Relaxed structures: CdSnZn2O4

In CdSnZn2O4, every Zn atom was replaced by Mg or Cu. Each began in the structure of CdSnZn2O4, and the atoms and the lattice relaxed within its symmetry.

CdSnZn2O4 (Imm2), unstable to distortion according to a learned potential, relaxed in PBEsol (VASP):
{"group": "Imm2", "cell": {"a": 5.611, "b": 5.666, "c": 8.008}, "sites": [["Cd", "2b", 0, 0.5, 0.6405], ["O", "8e", 0.2485, 0.2605, 0.2528], ["Sn", "2a", 0, 0, 0.8748], ["Zn", "2a", 0, 0, 0.2702], ["Zn", "2b", 0, 0.5, 0.2032]]}
